Relaxed structures: TiSi2

Hydrostatic pressure was applied to TiSi2. The atoms and the lattice relaxed at each pressure.

TiSi2 (Fddd), at 16 GPa, relaxed in PBEsol (Quantum ESPRESSO):
{"group": "Fddd", "origin": 2, "cell": {"a": 4.616, "b": 7.898, "c": 8.312}, "sites": [["Si", "16f", 0.125, 0.2889, 0.125], ["Ti", "8b", 0.125, 0.125, 0.625]]}
